Relaxed structures: Pt2Si

In Pt2Si, one Pt atom in 18 (11-fold site) was replaced by Fe, Zn or Ir. All runs used one cell of 27 atoms, in which the atoms and the lattice relaxed.

Pt2Si (P31m), relaxed in r2SCAN (our DFT code):
{"group": "P31m", "cell": {"a": 6.47, "c": 3.63}, "sites": [["Pt", "3c", 0, 0.2777, 0.4854], ["Pt", "3c", 0, 0.6199, 0.9862], ["Si", "1a", 0, 0, 0.9903], ["Si", "2b", "1/3", "2/3", 0.5476]]}

Pt2Si (P31m), relaxed in SCAN+rVV10 (VASP):
{"group": "P31m", "cell": {"a": 6.452, "c": 3.518}, "sites": [["Pt", "3c", 0, 0.3785, 0.002], ["Pt", "3c", 0, 0.72, 0.502], ["Si", "1a", 0, 0, 0.0014], ["Si", "2b", "1/3", "2/3", 0.4933]]}

Fe substituting for Pt (11-fold site) in Pt2Si (P31m), 1 in 18, spin-polarized, relaxed in PBEsol (our DFT code):
27
Lattice="6.4119 0 3.5899 -3.2016 5.603 3.5821 -3.2016 -5.603 3.5821" pbc="T T T"
Pt -1.141 -2.219 3.569
Si 0.013 0 3.581
Pt 2.463 0 3.606
Pt -1.141 2.219 3.569
Pt -2.28 -4.118 5.33
Si -3.186 -1.906 5.254
Pt -1.785 0 5.333
Si -3.186 1.906 5.254
Pt -2.28 4.118 5.33
Si 3.218 -1.883 5.404
Pt 0.886 -1.521 5.406
Pt 4.648 0 5.423
Pt 0.886 1.521 5.406
Si 3.218 1.883 5.404
Si 0.017 -3.709 5.48
Si 0.017 3.709 5.48
Fe -3.86 0 7.136
Pt 1.958 -3.472 7.189
Pt -1.361 -2.095 7.161
Si -6.353 0 7.157
Si -0.047 0 7.173
Pt 2.449 0 7.19
Pt -1.361 2.095 7.161
Pt 1.958 3.472 7.189
Pt 0.88 -1.516 8.975
Pt -1.785 0 8.967
Pt 0.88 1.516 8.975

Fe substituting for Pt (11-fold site) in Pt2Si (P31m), 1 in 18, spin-polarized, relaxed in r2SCAN (our DFT code):
27
Lattice="6.3897 0 3.6466 -3.1844 5.6352 3.6278 -3.1844 -5.6352 3.6278" pbc="T T T"
Pt -1.151 -2.202 3.609
Si 0.037 0 3.615
Pt 2.462 0 3.643
Pt -1.151 2.202 3.609
Si -3.16 -1.923 5.31
Si -3.16 1.923 5.31
Pt -2.248 -4.137 5.391
Pt -1.757 0 5.386
Pt -2.248 4.137 5.391
Si 3.229 -1.892 5.543
Pt 0.899 -1.534 5.475
Pt 4.64 0 5.491
Pt 0.899 1.534 5.475
Si 3.229 1.892 5.543
Si 0.044 -3.726 5.583
Si 0.044 3.726 5.583
Pt -1.421 -2.069 7.241
Fe -3.836 0 7.24
Pt -1.421 2.069 7.241
Pt 1.946 -3.497 7.292
Si -6.314 0 7.253
Si -0.042 0 7.259
Pt 2.437 0 7.293
Pt 1.946 3.497 7.292
Pt 0.884 -1.529 9.093
Pt -1.737 0 9.088
Pt 0.884 1.529 9.093

Fe substituting for Pt (11-fold site) in Pt2Si (P31m), 1 in 18, spin-polarized, relaxed in HSE06 (our DFT code):
27
Lattice="6.3852 0 3.6158 -3.1884 5.6173 3.6082 -3.1884 -5.6173 3.6082" pbc="T T T"
Pt -1.16 -2.209 3.599
Si 0.036 0 3.596
Pt 2.469 0 3.619
Pt -1.16 2.209 3.599
Si -3.161 -1.916 5.255
Si -3.161 1.916 5.255
Pt -2.269 -4.13 5.37
Pt 0.888 -1.52 5.449
Pt -1.739 0 5.369
Pt 0.888 1.52 5.449
Pt -2.269 4.13 5.37
Si 0.028 -3.711 5.524
Si 3.214 -1.885 5.47
Pt 4.634 0 5.46
Si 3.214 1.885 5.47
Si 0.028 3.711 5.524
Pt 1.933 -3.473 7.247
Pt -1.41 -2.083 7.205
Si -6.344 0 7.224
Fe -3.842 0 7.177
Si -0.043 0 7.225
Pt -1.41 2.083 7.205
Pt 1.933 3.473 7.247
Pt 2.448 0 7.262
Pt 0.869 -1.522 9.041
Pt -1.741 0 9.035
Pt 0.869 1.522 9.041

Zn substituting for Pt (11-fold site) in Pt2Si (P31m), 1 in 18, relaxed in PBEsol (our DFT code):
27
Lattice="6.5016 0 3.5259 -3.2446 5.6554 3.515 -3.2446 -5.6554 3.515" pbc="T T T"
Pt -1.138 -2.184 3.52
Si 0.008 0 3.522
Pt 2.481 0 3.522
Si 6.385 0 3.482
Pt -1.138 2.184 3.52
Si -3.185 -1.975 5.072
Si -3.185 1.975 5.072
Pt -2.293 -4.186 5.183
Pt -2.293 4.186 5.183
Si 3.261 -1.917 5.291
Pt 0.924 -1.512 5.317
Pt -1.875 0 5.338
Pt 4.656 0 5.322
Pt 0.924 1.512 5.317
Si 3.261 1.917 5.291
Si 0.003 -3.673 5.44
Si 0.003 3.673 5.44
Pt 1.994 -3.515 7.037
Pt -1.284 -2.161 7.046
Zn -3.963 0 6.986
Pt -1.284 2.161 7.046
Pt 1.994 3.515 7.037
Si -0.027 0 7.083
Pt 2.493 0 7.093
Pt -1.944 0 8.712
Pt 0.954 -1.536 8.858
Pt 0.954 1.536 8.858

Zn substituting for Pt (11-fold site) in Pt2Si (P31m), 1 in 18, relaxed in r2SCAN (our DFT code):
27
Lattice="6.4823 0 3.5899 -3.2349 5.6501 3.5787 -3.2349 -5.6501 3.5787" pbc="T T T"
Pt -1.145 -2.178 3.589
Si 0.01 0 3.584
Pt 2.472 0 3.583
Si 6.377 0 3.559
Pt -1.145 2.178 3.589
Si -3.18 -1.969 5.149
Si -3.18 1.969 5.149
Pt -2.291 -4.179 5.283
Pt -2.291 4.179 5.283
Si 3.255 -1.918 5.38
Pt 0.923 -1.513 5.406
Pt -1.873 0 5.433
Pt 4.646 0 5.421
Pt 0.923 1.513 5.406
Si 3.255 1.918 5.38
Si 0.004 -3.672 5.543
Si 0.004 3.672 5.543
Zn -3.94 0 7.12
Pt 1.982 -3.515 7.169
Pt -1.272 -2.152 7.17
Si -0.027 0 7.202
Pt 2.477 0 7.219
Pt -1.272 2.152 7.17
Pt 1.982 3.515 7.169
Pt -1.927 0 8.873
Pt 0.949 -1.528 9.025
Pt 0.949 1.528 9.025

Zn substituting for Pt (11-fold site) in Pt2Si (P31m), 1 in 18, relaxed in HSE06 (our DFT code):
27
Lattice="6.4612 0 3.5758 -3.2242 5.6361 3.5644 -3.2242 -5.6361 3.5644" pbc="T T T"
Si 6.349 0 3.547
Pt -1.139 -2.193 3.568
Si 0.019 0 3.568
Pt 2.48 0 3.572
Pt -1.139 2.193 3.568
Si -3.168 -1.963 5.131
Si -3.168 1.963 5.131
Pt -2.287 -4.174 5.262
Pt -2.287 4.174 5.262
Si 3.243 -1.907 5.379
Pt 0.913 -1.504 5.388
Pt -1.841 0 5.391
Pt 4.649 0 5.402
Pt 0.913 1.504 5.388
Si 3.243 1.907 5.379
Si 0.004 -3.664 5.519
Si 0.004 3.664 5.519
Pt 1.968 -3.494 7.143
Pt -1.293 -2.154 7.137
Zn -3.906 0 7.087
Pt -1.293 2.154 7.137
Pt 1.968 3.494 7.143
Si -0.03 0 7.171
Pt 2.483 0 7.189
Pt -1.897 0 8.847
Pt 0.931 -1.519 8.98
Pt 0.931 1.519 8.98

Ir substituting for Pt (11-fold site) in Pt2Si (P31m), 1 in 18, relaxed in PBEsol (our DFT code):
27
Lattice="6.5284 0 3.5568 -3.2683 5.5629 3.5641 -3.2683 -5.5629 3.5641" pbc="T T T"
Si -0.035 0 3.542
Pt 2.486 0 3.505
Pt -1.337 -2.086 3.551
Pt -1.337 2.086 3.551
Si -0.043 -3.757 5.293
Pt 0.886 -1.568 5.271
Pt 4.716 0 5.261
Pt 0.886 1.568 5.271
Si -0.043 3.757 5.293
Pt -2.423 -3.987 5.354
Si 3.248 -1.858 5.396
Pt -1.819 0 5.364
Si 3.248 1.858 5.396
Pt -2.423 3.987 5.354
Si -3.277 -1.818 5.681
Si -3.277 1.818 5.681
Pt 2.519 0 7.044
Pt 2.033 -3.432 7.057
Pt -1.125 -2.181 7.099
Si 0.05 0 7.085
Pt -1.125 2.181 7.099
Pt 2.033 3.432 7.057
Ir -4.082 0 7.17
Pt 0.945 -1.53 8.861
Pt -1.785 0 8.863
Pt 0.945 1.53 8.861
Si 0.008 0 10.659

Ir substituting for Pt (11-fold site) in Pt2Si (P31m), 1 in 18, relaxed in r2SCAN (our DFT code):
27
Lattice="6.5059 0 3.6257 -3.2646 5.5565 3.6471 -3.2646 -5.5565 3.6471" pbc="T T T"
Pt 2.458 0 3.536
Pt -1.323 -2.068 3.604
Si -0.033 0 3.597
Pt -1.323 2.068 3.604
Pt 4.671 0 5.344
Pt -2.432 -3.967 5.435
Pt 0.879 -1.572 5.355
Pt 0.879 1.572 5.355
Pt -2.432 3.967 5.435
Si -0.055 -3.763 5.486
Pt -1.844 0 5.46
Si -0.055 3.763 5.486
Si 3.225 -1.869 5.609
Si 3.225 1.869 5.609
Si -3.263 -1.82 5.946
Si -3.263 1.82 5.946
Pt 1.991 -3.456 7.17
Pt -1.104 -2.186 7.23
Si 0.045 0 7.222
Pt 2.488 0 7.161
Pt -1.104 2.186 7.23
Pt 1.991 3.456 7.17
Ir -4.095 0 7.32
Pt 0.954 -1.537 9.031
Pt -1.786 0 9.011
Pt 0.954 1.537 9.031
Si -0.014 0 10.872

Ir substituting for Pt (11-fold site) in Pt2Si (P31m), 1 in 18, relaxed in SCAN+rVV10 (VASP):
27
Lattice="6.4906 0 3.5203 -3.2496 5.5473 3.5278 -3.2496 -5.5473 3.5278" pbc="T T T"
Pt -1.281 -2.07 3.506
Si -0.014 0 3.504
Pt 2.446 0 3.472
Pt -1.281 2.07 3.506
Si -0.039 -3.742 5.245
Pt 0.897 -1.586 5.226
Pt 4.661 0 5.221
Pt 0.897 1.586 5.226
Si -0.039 3.742 5.245
Pt -2.385 -3.955 5.28
Pt -1.842 0 5.284
Pt -2.385 3.955 5.28
Si 3.23 -1.853 5.371
Si 3.23 1.853 5.371
Si -3.258 -1.818 5.625
Si -3.258 1.818 5.625
Pt 2.016 -3.456 6.986
Pt -1.131 -2.142 7.023
Si 0.035 0 7.013
Pt 2.469 0 6.973
Pt -1.131 2.142 7.023
Pt 2.016 3.456 6.986
Ir -4.072 0 7.079
Pt 0.944 -1.551 8.769
Pt -1.807 0 8.77
Pt 0.944 1.551 8.769
Si 0.002 0 10.549

Ir substituting for Pt (11-fold site) in Pt2Si (P31m), 1 in 18, relaxed in HSE06 (our DFT code):
27
Lattice="6.5398 0 3.5818 -3.2757 5.527 3.5923 -3.2757 -5.527 3.5923" pbc="T T T"
Pt 2.499 0 3.537
Pt -1.325 -2.085 3.575
Si -0.039 0 3.571
Pt -1.325 2.085 3.575
Si -0.054 -3.739 5.34
Pt 0.877 -1.554 5.311
Pt 4.724 0 5.302
Pt 0.877 1.554 5.311
Si -0.054 3.739 5.34
Pt -2.432 -3.969 5.395
Si 3.243 -1.842 5.445
Pt -1.824 0 5.407
Si 3.243 1.842 5.445
Pt -2.432 3.969 5.395
Si -3.293 -1.803 5.72
Si -3.293 1.803 5.72
Pt 2.049 -3.401 7.106
Si 0.047 0 7.141
Pt 2.524 0 7.09
Pt 2.049 3.401 7.106
Pt -1.124 -2.18 7.153
Ir -4.083 0 7.22
Pt -1.124 2.18 7.153
Pt 0.937 -1.516 8.926
Pt -1.795 0 8.931
Pt 0.937 1.516 8.926
Si 0.011 0 10.739
